Relaxed structures from a DFT study of interstitial Mo in ZrO2 (Pca21)

They can include metastable forms and reference structures, such as a clean host or a free molecule. Learned potentials proposed many of the starting structures, and made any amorphous part.

A periodic cell (MoO64Zr32, charge +3, net moment 1 μB), relaxed in HSE06:
97
Lattice="10.5722 0 0 5.2861 -10.1442 0 5.2861 0 -10.1948" pbc="T T T"
Zr 10.647 -8.959 -10.16
Zr 16.419 -8.951 -10.167
Zr 18.708 -6.194 -10.184
Zr 10.742 -3.857 -10.193
Zr 8.106 -1.319 -10.182
Zr 13.449 -1.241 -10.185
Mo 13.764 -8.695 -9.898
O 12.332 -10.055 -9.02
O 14.942 -10.011 -8.988
O 20.102 -10.049 -8.859
O 12.019 -5.209 -8.903
O 17.315 -5.19 -8.903
O 9.383 -4.875 -8.911
O 14.664 -4.891 -8.921
O 12.241 -0.094 -8.903
O 6.092 -2.753 -8.482
O 16.67 -7.881 -8.379
O 13.897 -7.353 -8.433
O 8.676 -7.286 -8.434
O 11.326 -2.828 -8.421
O 13.963 -2.251 -8.372
O 8.687 -2.212 -8.41
O 11.255 -7.907 -8.327
Zr 10.386 -6.247 -7.625
Zr 15.735 -6.246 -7.644
Zr 7.786 -3.87 -7.628
Zr 13.033 -3.872 -7.598
Zr 10.447 -1.222 -7.602
Zr 18.418 -8.907 -7.543
Zr 5.081 -1.288 -7.537
Zr 12.911 -8.876 -7.345
O 14.365 -10.012 -6.374
O 6.477 -5.26 -6.366
O 9.107 -4.906 -6.352
O 14.431 -4.907 -6.376
O 11.738 -0.156 -6.376
O 6.405 -0.141 -6.355
O 9.085 -10.017 -6.296
O 11.766 -5.254 -6.35
O 9.771 -7.317 -5.864
O 15.037 -7.335 -5.948
O 12.44 -2.874 -5.851
O 7.14 -2.846 -5.881
O 9.808 -2.24 -5.859
O 7.162 -7.94 -5.793
O 4.5 -2.259 -5.822
O 12.378 -7.901 -5.649
Zr 15.962 -8.958 -5.131
Zr 8.075 -6.259 -5.072
Zr 13.381 -6.214 -5.069
Zr 5.436 -3.918 -5.085
Zr 10.696 -3.902 -5.078
Zr 8.066 -1.22 -5.08
Zr 13.324 -1.237 -5.07
Zr 10.629 -8.952 -5.009
O 11.943 -0.206 -3.859
O 9.297 -9.996 -3.773
O 14.624 -9.972 -3.825
O 11.97 -5.28 -3.802
O 6.698 -5.237 -3.817
O 9.346 -4.928 -3.814
O 14.626 -4.903 -3.825
O 6.681 -0.189 -3.833
O 5.99 -7.937 -3.327
O 8.657 -7.301 -3.285
O 13.958 -7.279 -3.316
O 6.008 -2.854 -3.303
O 11.286 -2.872 -3.308
O 3.359 -2.221 -3.284
O 8.649 -2.203 -3.311
O 11.244 -7.994 -3.187
Zr 7.691 -8.996 -2.696
Zr 13.083 -8.98 -2.608
Zr 7.758 -3.857 -2.58
Zr 13.035 -3.904 -2.572
Zr 5.114 -6.264 -2.541
Zr 10.417 -6.274 -2.543
Zr 5.127 -1.207 -2.546
Zr 10.413 -1.181 -2.542
O 11.782 -5.276 -1.253
O 6.522 -5.222 -1.277
O 3.871 -4.871 -1.278
O 9.197 -4.834 -1.305
O 6.564 -0.231 -1.281
O 1.163 -0.107 -1.295
O 9.046 -9.921 -1.248
O 14.418 -9.946 -1.246
O 12.608 -7.879 -0.818
O 7.185 -7.841 -0.797
O 12.488 -2.89 -0.804
O 4.588 -2.188 -0.761
O 9.886 -2.195 -0.756
O 4.614 -7.241 -0.735
O 7.249 -2.903 -0.732
O 9.787 -7.318 -0.6
Zr 8.103 -5.963 -0.028
Zr 10.777 -3.867 -0.012

A periodic cell (MoO64Zr32, charge +6), relaxed in HSE06:
97
Lattice="10.5722 0 0 5.2861 -10.1442 0 5.2861 0 -10.1948" pbc="T T T"
Zr 13.305 -6.201 -10.065
Zr 15.953 -3.846 -10.117
Zr 7.939 -1.362 -10.128
Zr 13.241 -1.316 -10.106
Zr 18.43 -6.323 -10.027
Zr 10.597 -3.804 -10.012
O 17.694 -9.972 -9.096
O 12.54 -9.993 -9.009
O 16.592 -7.457 -8.854
O 6.387 -2.523 -8.852
O 9.906 -10.142 -8.804
O 9.435 -5.099 -8.81
O 14.696 -4.84 -8.815
O 12.07 -5.1 -8.687
O 17.354 -5.064 -8.726
O 8.975 -2.495 -8.698
O 11.613 -2.532 -8.745
O 14.233 -2.344 -8.606
O 15.301 -9.82 -8.477
O 13.95 -7.257 -8.519
O 11.086 -7.863 -8.41
O 8.497 -7.759 -8.352
Zr 15.649 -6.129 -7.552
Mo 9.566 -8.884 -7.465
Zr 13.365 -8.883 -7.46
Zr 17.12 -8.888 -7.469
Zr 10.604 -6.058 -7.451
Zr 13.175 -3.732 -7.475
Zr 5.319 -1.564 -7.472
Zr 7.883 -3.898 -7.436
Zr 10.363 -1.495 -7.367
O 19.058 -10.005 -6.582
O 11.078 -9.902 -6.521
O 15.286 -7.954 -6.454
O 8.661 -0.381 -6.421
O 8.929 -5.296 -6.331
O 6.315 -5.075 -6.189
O 14.25 -5.137 -6.232
O 12.069 -2.557 -6.201
O 6.785 -2.518 -6.237
O 9.902 -7.631 -6.124
O 11.668 -5.095 -6.074
O 9.41 -2.794 -6.111
O 14.719 -2.527 -6.119
O 11.305 -0.163 -6.073
O 7.102 -7.779 -5.854
O 12.533 -7.77 -5.924
Zr 5.317 -3.811 -4.899
Zr 8.024 -1.416 -4.856
Zr 13.149 -1.298 -4.893
Zr 7.959 -6.316 -4.814
Zr 13.227 -6.261 -4.795
Zr 10.677 -3.774 -4.799
Zr 10.891 -8.792 -4.659
Zr 16.055 -8.769 -4.638
O 12.382 -10.012 -3.915
O 17.667 -9.948 -3.789
O 4.384 -0.055 -3.762
O 9.206 -7.623 -3.65
O 14.489 -7.596 -3.667
O 9.496 -5.096 -3.715
O 6.429 -2.497 -3.684
O 11.715 -2.387 -3.704
O 14.778 -5.052 -3.638
O 6.839 -5.012 -3.647
O 12.115 -4.974 -3.586
O 3.732 -2.528 -3.618
O 9.628 -0.051 -3.648
O 9.105 -2.584 -3.549
O 11.864 -7.51 -3.435
O 6.54 -7.539 -3.336
Zr 13.396 -8.917 -2.378
Zr 10.543 -6.282 -2.399
Zr 7.91 -3.809 -2.362
Zr 13.311 -3.813 -2.361
Zr 5.254 -1.359 -2.412
Zr 8.105 -8.844 -2.346
Zr 5.256 -6.269 -2.313
Zr 10.54 -1.345 -2.326
O 6.536 -0.072 -1.413
O 1.294 -0.107 -1.308
O 9.095 -5.046 -1.185
O 9.619 -7.583 -1.093
O 3.723 -5.108 -1.117
O 4.198 -2.577 -1.092
O 6.828 -2.599 -1.092
O 12.107 -2.642 -1.145
O 3.918 -0.032 -1.069
O 9.208 -0.01 -1.084
O 12.362 -7.801 -0.958
O 14.945 -7.582 -0.979
O 11.706 -5.225 -1.026
O 6.42 -5.114 -1.046
O 9.485 -2.539 -1.025
O 7.076 -7.737 -0.829
Zr 5.603 -8.978 -0.076
Zr 10.767 -9 -0.098

A periodic cell (MoO64Zr32, charge +6), relaxed in DD-RSH-CAM:
97
Lattice="10.5722 0 0 5.2861 -10.1442 0 5.2861 0 -10.1948" pbc="T T T"
Zr 18.646 -6.315 -10.188
Zr 10.761 -3.881 -10.173
Zr 13.383 -1.241 -10.147
O 19.476 -9.546 -8.969
O 14.462 -9.959 -8.907
O 17.352 -5.335 -8.869
O 12.019 -5.21 -8.902
O 9.361 -4.915 -8.911
O 14.668 -4.856 -8.922
O 11.768 -0.265 -8.916
O 5.84 -0.098 -8.797
O 16.462 -7.848 -8.57
O 13.932 -7.189 -8.473
O 6.123 -2.992 -8.531
O 8.646 -2.282 -8.533
O 11.338 -7.855 -8.421
O 11.307 -2.867 -8.41
O 14.068 -2.155 -8.372
O 8.794 -7.393 -8.198
Mo 10.007 -8.955 -7.663
Zr 15.666 -6.164 -7.665
Zr 7.803 -3.945 -7.663
Zr 17.766 -8.962 -7.61
Zr 10.475 -6.026 -7.633
Zr 13.042 -3.809 -7.624
Zr 10.247 -1.244 -7.631
Zr 5.358 -1.64 -7.391
Zr 13.324 -8.674 -7.294
O 8.886 -9.998 -6.56
O 11.33 -9.835 -6.511
O 11.763 -5.162 -6.327
O 6.465 -5.135 -6.333
O 9.103 -5.048 -6.344
O 14.418 -4.935 -6.336
O 11.47 -0.061 -6.317
O 8.881 -0.029 -6.284
O 9.96 -7.615 -6.207
O 14.917 -7.556 -6.173
O 6.941 -2.547 -6.166
O 17.581 -7.811 -5.889
O 12.412 -2.775 -5.915
O 9.685 -2.411 -5.94
O 4.441 -2.288 -5.75
O 12.444 -7.787 -5.703
Zr 8.036 -6.28 -5.073
Zr 13.422 -6.207 -5.01
Zr 5.446 -3.918 -5.015
Zr 10.744 -3.866 -5.026
Zr 13.316 -1.259 -5.004
Zr 15.922 -8.863 -4.875
Zr 8.129 -1.36 -4.915
Zr 10.764 -8.747 -4.689
O 9.459 -10.091 -3.856
O 6.822 -0.076 -3.865
O 6.803 -5.238 -3.801
O 12.095 -5.231 -3.775
O 9.409 -4.984 -3.796
O 14.748 -4.956 -3.765
O 12.107 -0.101 -3.79
O 14.754 -10.123 -3.724
O 9.025 -7.533 -3.677
O 14.25 -7.484 -3.518
O 6.244 -2.769 -3.467
O 11.442 -2.82 -3.389
O 6.24 -7.848 -3.308
O 8.839 -2.362 -3.32
O 3.468 -2.278 -3.312
O 11.557 -7.836 -3.122
Zr 7.916 -8.964 -2.585
Zr 5.226 -1.234 -2.583
Zr 13.2 -8.982 -2.463
Zr 5.19 -6.272 -2.481
Zr 10.466 -6.223 -2.487
Zr 7.837 -3.919 -2.492
Zr 13.13 -3.894 -2.5
Zr 10.522 -1.294 -2.464
O 9.239 -10.021 -1.323
O 6.518 -5.22 -1.251
O 9.174 -4.946 -1.266
O 1.365 -0.218 -1.251
O 6.579 -0.201 -1.309
O 14.54 -10.05 -1.209
O 11.821 -5.286 -1.229
O 3.861 -4.972 -1.242
O 7.187 -7.906 -0.854
O 9.756 -7.368 -0.904
O 4.502 -7.356 -0.836
O 7.192 -2.843 -0.77
O 12.452 -2.85 -0.841
O 4.555 -2.265 -0.846
O 9.806 -2.29 -0.782
O 12.513 -7.986 -0.706
Zr 5.547 -8.972 -0.253
Zr 10.692 -9.015 -0.088
Zr 2.936 -1.278 -0.087
Zr 8.108 -6.258 -0.003
Zr 10.751 -3.918 -0.038

A periodic cell (MoO64Zr32, charge +5, net moment 1 μB), relaxed in DD-RSH-CAM:
97
Lattice="10.5722 0 0 5.2861 -10.1442 0 5.2861 0 -10.1948" pbc="T T T"
Zr 10.727 -3.849 -10.159
Zr 13.387 -1.232 -10.153
Zr 13.413 -6.273 -10.14
Zr 18.64 -6.345 -10.13
O 6.887 -0.069 -8.972
O 20.253 -10.078 -8.862
O 14.736 -10.032 -8.89
O 9.406 -4.991 -8.896
O 14.686 -4.888 -8.911
O 12.048 -0.151 -8.925
O 17.366 -5.273 -8.846
O 12.048 -5.201 -8.845
O 16.392 -7.773 -8.584
O 6.156 -2.882 -8.617
O 8.714 -2.373 -8.596
O 11.342 -2.807 -8.509
O 14.07 -2.258 -8.474
O 11.15 -7.886 -8.422
O 13.851 -7.263 -8.415
O 8.541 -7.596 -8.338
Zr 13.056 -8.944 -7.579
Zr 15.61 -6.161 -7.597
Zr 10.529 -6.021 -7.604
Zr 7.777 -3.909 -7.625
Zr 13.035 -3.784 -7.605
Zr 10.23 -1.324 -7.571
Mo 9.709 -8.867 -7.485
Zr 5.259 -1.57 -7.504
Zr 17.529 -8.918 -7.434
O 11.098 -9.883 -6.553
O 19.111 -10.023 -6.507
O 9.036 -5.099 -6.375
O 8.539 -0.205 -6.42
O 16.346 -10.038 -6.309
O 6.385 -5.094 -6.297
O 11.702 -5.1 -6.278
O 14.308 -4.918 -6.314
O 6.85 -2.547 -6.21
O 9.83 -7.545 -6.128
O 12.252 -2.61 -6.074
O 15.003 -7.374 -5.994
O 9.557 -2.512 -6.003
O 4.34 -2.342 -5.923
O 12.403 -7.836 -5.833
O 17.562 -7.754 -5.758
Zr 13.405 -6.303 -5.036
Zr 8.044 -6.24 -5.009
Zr 5.384 -3.863 -5.003
Zr 10.732 -3.801 -4.972
Zr 8.019 -1.423 -4.913
Zr 13.275 -1.344 -4.899
Zr 10.791 -8.74 -4.667
Zr 15.869 -8.707 -4.709
O 17.417 -10.134 -3.855
O 6.826 -0.03 -3.862
O 9.48 -10.117 -3.828
O 6.835 -5.162 -3.754
O 9.463 -5.009 -3.796
O 12.118 -5.152 -3.748
O 14.774 -5.014 -3.747
O 9.436 -0.002 -3.728
O 9.075 -7.54 -3.632
O 6.378 -2.644 -3.584
O 11.658 -2.605 -3.571
O 14.308 -7.55 -3.506
O 8.992 -2.472 -3.425
O 3.658 -2.424 -3.439
O 6.304 -7.766 -3.192
O 11.656 -7.752 -3.199
Zr 7.943 -8.95 -2.554
Zr 10.497 -6.229 -2.464
Zr 7.882 -3.892 -2.466
Zr 13.187 -3.907 -2.473
Zr 5.243 -1.252 -2.541
Zr 10.533 -1.273 -2.488
Zr 13.221 -8.995 -2.446
Zr 5.209 -6.244 -2.398
O 9.225 -10.031 -1.282
O 9.187 -4.958 -1.258
O 1.328 -0.177 -1.345
O 6.578 -0.191 -1.314
O 14.527 -10.032 -1.172
O 11.836 -5.273 -1.206
O 6.528 -5.199 -1.199
O 3.85 -4.993 -1.211
O 9.79 -7.382 -0.902
O 7.182 -2.791 -0.852
O 12.434 -2.792 -0.929
O 4.543 -2.32 -0.923
O 9.812 -2.317 -0.867
O 7.243 -7.917 -0.772
O 4.541 -7.375 -0.785
O 12.519 -7.97 -0.744
Zr 5.611 -9 -0.146
Zr 10.727 -9.021 -0.06
Zr 10.769 -3.917 -0.03
Zr 2.841 -1.193 0

A periodic cell (MoO64Zr32, charge +4, net moment 2 μB), relaxed in DD-RSH-CAM:
97
Lattice="10.5722 0 0 5.2861 -10.1442 0 5.2861 0 -10.1948" pbc="T T T"
Zr 18.748 -6.145 -10.172
Zr 13.315 -5.996 -10.179
Zr 10.757 -3.811 -10.171
Zr 10.732 -8.929 -10.13
Zr 7.992 -1.501 -10.069
Zr 13.539 -1.254 -10.119
Zr 16.729 -8.873 -10.003
Mo 14.03 -8.822 -9.98
O 12.611 -9.927 -9.05
O 15.189 -10.04 -9.029
O 15.171 -0.132 -8.954
O 17.92 -10.017 -8.868
O 12.048 -5.14 -8.863
O 17.354 -5.129 -8.877
O 14.699 -4.972 -8.907
O 9.432 -4.877 -8.875
O 6.277 -2.598 -8.69
O 13.956 -7.433 -8.592
O 8.749 -7.333 -8.54
O 11.432 -2.697 -8.512
O 11.349 -7.848 -8.353
O 14.107 -2.372 -8.433
O 8.782 -2.276 -8.398
O 16.755 -7.775 -8.27
Zr 10.371 -6.267 -7.609
Zr 15.705 -6.219 -7.584
Zr 7.788 -3.879 -7.58
Zr 13.034 -3.837 -7.558
Zr 5.171 -1.373 -7.48
Zr 10.46 -1.284 -7.489
Zr 18.491 -8.705 -7.292
Zr 12.977 -8.74 -7.245
O 14.321 -10.062 -6.38
O 6.401 -0.052 -6.391
O 11.686 -0.049 -6.379
O 9.07 -10.102 -6.297
O 6.403 -5.195 -6.321
O 11.686 -5.207 -6.322
O 9.044 -4.96 -6.306
O 14.352 -4.954 -6.341
O 9.531 -7.503 -6.054
O 14.797 -7.472 -6.104
O 12.292 -2.755 -5.965
O 6.966 -2.716 -6.032
O 4.375 -2.358 -5.862
O 9.687 -2.314 -5.888
O 12.202 -7.792 -5.7
O 17.563 -7.822 -5.702
Zr 15.882 -8.95 -5.1
Zr 8.005 -1.222 -5.083
Zr 10.584 -8.987 -5.005
Zr 8.037 -6.228 -4.964
Zr 13.325 -6.212 -5.017
Zr 5.383 -3.884 -5.008
Zr 10.649 -3.905 -5.027
Zr 13.287 -1.254 -5.048
O 11.906 -0.19 -3.87
O 14.578 -9.998 -3.829
O 11.967 -5.257 -3.78
O 6.701 -5.195 -3.764
O 9.362 -4.97 -3.769
O 14.617 -4.937 -3.808
O 6.644 -0.186 -3.844
O 9.27 -10.009 -3.749
O 13.979 -7.338 -3.394
O 11.306 -2.827 -3.382
O 3.371 -2.268 -3.351
O 8.639 -2.255 -3.395
O 11.256 -7.97 -3.274
O 5.968 -7.924 -3.299
O 8.667 -7.35 -3.32
O 6.004 -2.815 -3.312
Zr 7.637 -9.013 -2.677
Zr 13.059 -9.002 -2.603
Zr 13.02 -3.9 -2.579
Zr 5.099 -6.27 -2.503
Zr 10.423 -6.337 -2.487
Zr 7.759 -3.825 -2.512
Zr 5.085 -1.19 -2.481
Zr 10.377 -1.177 -2.54
O 8.849 -10.098 -1.26
O 3.846 -4.865 -1.271
O 9.136 -4.919 -1.26
O 1.05 -0.06 -1.308
O 6.473 -0.147 -1.255
O 14.353 -9.985 -1.246
O 11.745 -5.257 -1.232
O 6.487 -5.202 -1.228
O 12.666 -7.772 -0.916
O 12.4 -2.89 -0.91
O 9.824 -2.296 -0.871
O 7.334 -7.866 -0.76
O 4.651 -7.235 -0.752
O 7.2 -2.827 -0.777
O 4.482 -2.233 -0.766
O 9.917 -7.441 -0.671
Zr 10.747 -3.894 -0.01

A periodic cell (MoO64Zr32, charge +2), relaxed in DD-RSH-CAM:
97
Lattice="10.5722 0 0 5.2861 -10.1442 0 5.2861 0 -10.1948" pbc="T T T"
Zr 16.165 -8.98 -10.155
Zr 18.643 -6.242 -10.181
Zr 16.032 -3.859 -10.16
Zr 13.41 -1.21 -10.151
Zr 10.601 -8.87 -10.126
Zr 10.726 -3.853 -10.131
Zr 8.133 -1.365 -10.085
Mo 13.38 -8.815 -10.036
O 14.745 -10.021 -8.87
O 12.049 -5.168 -8.878
O 17.33 -5.195 -8.884
O 9.406 -4.945 -8.895
O 14.691 -4.932 -8.9
O 12.11 -0.125 -8.881
O 6.909 -0.037 -8.866
O 20.028 -10.016 -8.847
O 13.98 -7.413 -8.586
O 16.668 -7.865 -8.459
O 11.427 -7.826 -8.515
O 8.748 -7.376 -8.511
O 6.112 -2.758 -8.464
O 11.359 -2.807 -8.401
O 8.755 -2.314 -8.398
O 14.005 -2.253 -8.4
Zr 18.386 -8.932 -7.586
Zr 10.427 -6.271 -7.625
Zr 15.715 -6.282 -7.64
Zr 7.779 -3.905 -7.593
Zr 13.073 -3.85 -7.579
Zr 5.139 -1.213 -7.569
Zr 10.448 -1.224 -7.563
Zr 13.092 -8.937 -7.359
O 6.439 -5.238 -6.352
O 14.39 -10.077 -6.278
O 9.085 -10.016 -6.301
O 11.743 -5.217 -6.342
O 9.098 -4.941 -6.348
O 14.405 -4.946 -6.344
O 11.74 -0.152 -6.329
O 6.436 -0.113 -6.311
O 9.777 -7.353 -5.954
O 14.988 -7.431 -6.038
O 17.711 -7.886 -5.91
O 7.184 -2.843 -5.868
O 4.543 -2.256 -5.868
O 12.375 -7.847 -5.81
O 12.481 -2.842 -5.846
O 9.832 -2.269 -5.844
Zr 15.994 -8.957 -5.089
Zr 8.072 -6.264 -5.09
Zr 5.448 -3.892 -5.06
Zr 10.673 -8.93 -5.024
Zr 13.376 -6.237 -5.05
Zr 10.733 -3.888 -5.049
Zr 8.087 -1.248 -4.996
Zr 13.374 -1.219 -5.039
O 14.707 -9.997 -3.765
O 6.775 -5.199 -3.801
O 12.046 -5.23 -3.784
O 9.411 -4.932 -3.796
O 14.706 -4.94 -3.798
O 12.034 -0.159 -3.773
O 6.762 -0.135 -3.787
O 9.386 -10.003 -3.747
O 6.051 -7.862 -3.446
O 8.724 -7.326 -3.43
O 13.997 -7.329 -3.382
O 11.314 -7.907 -3.299
O 6.078 -2.791 -3.345
O 11.332 -2.818 -3.314
O 3.425 -2.26 -3.317
O 8.725 -2.218 -3.271
Zr 7.748 -8.892 -2.636
Zr 13.085 -8.942 -2.535
Zr 5.147 -6.282 -2.502
Zr 10.402 -6.284 -2.524
Zr 7.768 -3.851 -2.53
Zr 13.063 -3.885 -2.533
Zr 5.158 -1.202 -2.514
Zr 10.454 -1.175 -2.492
O 6.433 -5.117 -1.261
O 3.795 -4.91 -1.25
O 9.13 -4.881 -1.267
O 6.518 -0.186 -1.252
O 6.593 -10.096 -1.153
O 9.133 -9.99 -1.169
O 14.413 -9.977 -1.225
O 11.712 -5.245 -1.23
O 6.961 -7.599 -1.028
O 12.416 -7.864 -0.829
O 9.592 -7.446 -0.819
O 4.428 -7.303 -0.846
O 12.455 -2.853 -0.813
O 4.563 -2.252 -0.78
O 7.225 -2.83 -0.747
O 9.888 -2.188 -0.744
Zr 8.04 -6.067 -0.012

A periodic cell (MoO64Zr32, charge +1, net moment 1 μB), relaxed in DD-RSH-CAM:
97
Lattice="10.5722 0 0 5.2861 -10.1442 0 5.2861 0 -10.1948" pbc="T T T"
Zr 18.673 -6.231 -10.177
Zr 13.343 -6.095 -10.184
Zr 10.734 -3.86 -10.158
Zr 16.029 -3.869 -10.188
Zr 13.431 -1.208 -10.166
Zr 10.713 -8.925 -10.149
Zr 16.299 -8.943 -10.1
Zr 8.127 -1.344 -10.136
Mo 13.713 -8.743 -9.974
O 12.307 -10.116 -8.979
O 14.921 -10.098 -8.956
O 20.119 -10.042 -8.873
O 12.027 -5.189 -8.883
O 17.32 -5.191 -8.892
O 9.398 -4.912 -8.897
O 14.684 -4.887 -8.9
O 12.245 -0.091 -8.872
O 6.104 -2.75 -8.486
O 11.292 -7.873 -8.393
O 16.659 -7.862 -8.379
O 8.687 -7.303 -8.443
O 13.911 -7.293 -8.435
O 11.357 -2.807 -8.433
O 8.725 -2.29 -8.408
O 13.989 -2.254 -8.394
Zr 10.404 -6.256 -7.614
Zr 15.695 -6.247 -7.624
Zr 7.774 -3.892 -7.607
Zr 13.051 -3.862 -7.595
Zr 5.11 -1.258 -7.558
Zr 10.463 -1.226 -7.581
Zr 18.418 -8.902 -7.55
Zr 13 -8.896 -7.412
O 6.416 -0.116 -6.356
O 11.736 -0.139 -6.351
O 9.084 -10.023 -6.316
O 14.371 -10.026 -6.34
O 6.44 -5.232 -6.344
O 11.737 -5.218 -6.337
O 9.084 -4.923 -6.338
O 14.391 -4.919 -6.345
O 15.043 -7.35 -5.945
O 9.77 -7.338 -5.905
O 7.148 -2.823 -5.89
O 12.442 -2.831 -5.875
O 4.514 -2.265 -5.859
O 9.812 -2.253 -5.854
O 7.162 -7.909 -5.836
O 12.386 -7.86 -5.746
Zr 15.979 -8.95 -5.107
Zr 8.076 -6.265 -5.058
Zr 5.437 -3.895 -5.051
Zr 8.072 -1.222 -5.051
Zr 13.345 -1.219 -5.059
Zr 10.668 -8.938 -5.028
Zr 13.378 -6.237 -5.044
Zr 10.712 -3.889 -5.05
O 9.359 -10.007 -3.796
O 14.66 -9.986 -3.801
O 6.757 -5.21 -3.792
O 12.031 -5.236 -3.791
O 9.398 -4.947 -3.795
O 14.691 -4.938 -3.795
O 6.726 -0.158 -3.818
O 11.995 -0.174 -3.828
O 6.004 -7.904 -3.392
O 8.687 -7.331 -3.353
O 11.286 -7.939 -3.27
O 13.969 -7.308 -3.327
O 6.035 -2.819 -3.326
O 11.31 -2.837 -3.321
O 3.389 -2.258 -3.336
O 8.67 -2.228 -3.322
Zr 7.707 -8.956 -2.619
Zr 13.073 -8.965 -2.555
Zr 5.14 -6.287 -2.501
Zr 10.404 -6.294 -2.504
Zr 13.055 -3.892 -2.543
Zr 7.765 -3.849 -2.526
Zr 5.123 -1.192 -2.525
Zr 10.421 -1.173 -2.521
O 8.992 -10.076 -1.298
O 6.457 -5.157 -1.255
O 3.815 -4.912 -1.26
O 9.133 -4.883 -1.27
O 6.502 -0.191 -1.261
O 1.114 -0.069 -1.284
O 14.384 -9.97 -1.24
O 11.735 -5.245 -1.241
O 7.093 -7.708 -0.966
O 12.54 -7.858 -0.83
O 4.546 -7.276 -0.759
O 12.459 -2.865 -0.816
O 7.224 -2.843 -0.751
O 4.562 -2.263 -0.797
O 9.857 -2.22 -0.776
O 9.774 -7.372 -0.733

A periodic cell (MoO64Zr32), relaxed in DD-RSH-CAM:
97
Lattice="10.5722 0 0 5.2861 -10.1442 0 5.2861 0 -10.1948" pbc="T T T"
Zr 10.734 -8.942 -10.152
Zr 13.32 -6.164 -10.154
Zr 18.664 -6.242 -10.18
Zr 10.722 -3.879 -10.161
Zr 8.108 -1.36 -10.156
Zr 13.417 -1.213 -10.169
Zr 16.299 -8.928 -10.065
Mo 13.789 -8.764 -10.014
O 12.318 -10.125 -9.012
O 9.662 -0.018 -8.993
O 20.139 -10.065 -8.89
O 11.998 -5.218 -8.865
O 17.299 -5.212 -8.892
O 9.376 -4.915 -8.894
O 14.665 -4.881 -8.888
O 12.264 -0.099 -8.854
O 6.08 -2.774 -8.488
O 11.268 -7.882 -8.374
O 8.676 -7.307 -8.437
O 13.96 -7.293 -8.414
O 11.346 -2.822 -8.437
O 8.704 -2.305 -8.402
O 13.97 -2.263 -8.391
O 16.662 -7.872 -8.334
Zr 10.385 -6.251 -7.61
Zr 15.68 -6.242 -7.617
Zr 7.756 -3.9 -7.612
Zr 13.038 -3.879 -7.599
Zr 5.096 -1.285 -7.555
Zr 10.452 -1.238 -7.585
Zr 12.966 -8.887 -7.473
Zr 18.417 -8.904 -7.534
O 14.36 -10.02 -6.375
O 6.404 -0.132 -6.372
O 9.076 -10.041 -6.328
O 6.434 -5.235 -6.331
O 11.72 -5.225 -6.331
O 9.071 -4.932 -6.335
O 14.374 -4.927 -6.337
O 11.727 -0.151 -6.347
O 9.759 -7.35 -5.903
O 15.06 -7.333 -5.907
O 7.13 -2.825 -5.898
O 12.427 -2.837 -5.881
O 4.499 -2.284 -5.858
O 7.164 -7.927 -5.818
O 9.797 -2.258 -5.85
O 12.388 -7.873 -5.748
Zr 15.97 -8.96 -5.104
Zr 8.061 -1.214 -5.082
Zr 13.329 -1.219 -5.052
Zr 10.665 -8.956 -5.038
Zr 8.071 -6.282 -5.041
Zr 13.369 -6.261 -5.04
Zr 5.428 -3.905 -5.037
Zr 10.7 -3.898 -5.048
O 9.366 -10.034 -3.826
O 14.635 -9.997 -3.818
O 6.752 -5.229 -3.783
O 12.027 -5.242 -3.795
O 9.389 -4.958 -3.795
O 14.687 -4.957 -3.79
O 6.716 -0.178 -3.826
O 11.974 -0.201 -3.819
O 5.97 -7.921 -3.391
O 3.373 -2.288 -3.352
O 11.274 -7.957 -3.279
O 8.674 -7.347 -3.344
O 13.948 -7.318 -3.312
O 11.29 -2.858 -3.322
O 6.018 -2.845 -3.32
O 8.644 -2.243 -3.337
Zr 7.687 -8.971 -2.554
Zr 13.05 -8.979 -2.558
Zr 5.137 -6.307 -2.493
Zr 10.382 -6.316 -2.5
Zr 7.757 -3.866 -2.51
Zr 13.043 -3.909 -2.541
Zr 5.104 -1.201 -2.529
Zr 10.394 -1.19 -2.542
O 3.659 -0.038 -1.37
O 6.43 -5.159 -1.254
O 3.794 -4.934 -1.259
O 9.114 -4.912 -1.264
O 6.477 -0.197 -1.258
O 1.059 -0.106 -1.291
O 14.359 -9.985 -1.25
O 11.721 -5.258 -1.246
O 7.082 -7.702 -0.992
O 12.546 -7.858 -0.841
O 9.806 -7.368 -0.751
O 12.431 -2.887 -0.823
O 4.545 -2.307 -0.809
O 9.829 -2.245 -0.79
O 4.549 -7.288 -0.741
O 7.208 -2.848 -0.749
Zr 10.713 -3.894 -0.004
